Crystal record: ErCo2P (Pnma)

The starting structure is that of LuPt2Si (Pnma), with Lu replaced by Er, Pt replaced by Co, and Si replaced by P.

VASP relaxed the atoms and the lattice in PBE, with PBE PAW potentials (P, Co, Er_3), a 520 eV cutoff, Gaussian smearing of 0.1 eV and 4×4×5 k-points along the computed cell's own vectors. The spins are collinear and spin–orbit coupling is left out, so no moment has an orbital part. An atom's moment is the part within a sphere round it, so the atoms' moments needn't add up to the cell's.

Computing times, on virtual CPUs of a shared Intel Xeon server
Method | k-points | Work | Runs | Total CPU time
PBE (VASP) | 4×4×5 | 1 cell of 16 atoms, relaxed | 4 | 2 h
A total includes any relaxation, mostly from another method's geometry, and further runs for band edges, spin states, other properties or references, whose cells and meshes can differ.

The 4f electrons of Er are frozen in the core, as in Er³⁺, so no computed moment includes theirs. By Hund's rules the free ion has 9 μB, from spin and orbit together, and a crystal's field can lower that. The PBE formation energy is against the pure elements, each relaxed by the same method, and has no fitted corrections. In a test on known compounds, such values lay typically 0.05 eV per atom from measured enthalpies, and over 0.18 in one case of ten. It doesn't show whether the crystal is stable against other compounds.

Net spin moment of the 16-atom cell, without the 4f electrons of Er: PBE gives 0.00 μB
Formation energy: PBE gives −0.736 eV/atom
Volume: PBE gives 13.98 Å³ per atom

In PBE the state given has no atom with a moment of 0.1 μB or more, and no gap or one of under 0.1 eV. Its spins started with sizes of 2.5 μB on Co. The crystal was first relaxed from a start with parallel spins, and two other patterns of signs were then tried at that geometry. Both ended with much the same moments as the first. An order that wasn't tried may lie lower. The relaxation kept the symmetry of the atoms and their starting spins. Any distortions of under 0.02 Å were then averaged out.

The crystal is orthorhombic (Pnma). Its 16-atom cell in JSON:
{"lattice_angstrom": [[6.8227, 0.0, 0.0], [0.0, 6.3204, 0.0], [0.0, 0.0, 5.1856]], "species": ["P", "P", "P", "P", "Co", "Co", "Co", "Co", "Co", "Co", "Co", "Co", "Er", "Er", "Er", "Er"], "fractional": [[0.1216, 0.75, 0.6376], [0.6216, 0.75, 0.8624], [0.8784, 0.25, 0.3624], [0.3784, 0.25, 0.1376], [0.3307, 0.5551, 0.9027], [0.8307, 0.9449, 0.5973], [0.6693, 0.0551, 0.0973], [0.1693, 0.4449, 0.4027], [0.6693, 0.4449, 0.0973], [0.1693, 0.0551, 0.4027], [0.3307, 0.9449, 0.9027], [0.8307, 0.5551, 0.5973], [0.474, 0.75, 0.3661], [0.974, 0.75, 0.1339], [0.526, 0.25, 0.6339], [0.026, 0.25, 0.8661]]}

Spin moments in μB, without the 4f electrons of Er, in the same order of atoms:
PBE: 0.00 0.00 0.00 0.00 0.00 0.00 0.00 0.00 0.00 0.00 0.00 0.00 0.00 0.00 0.00 0.00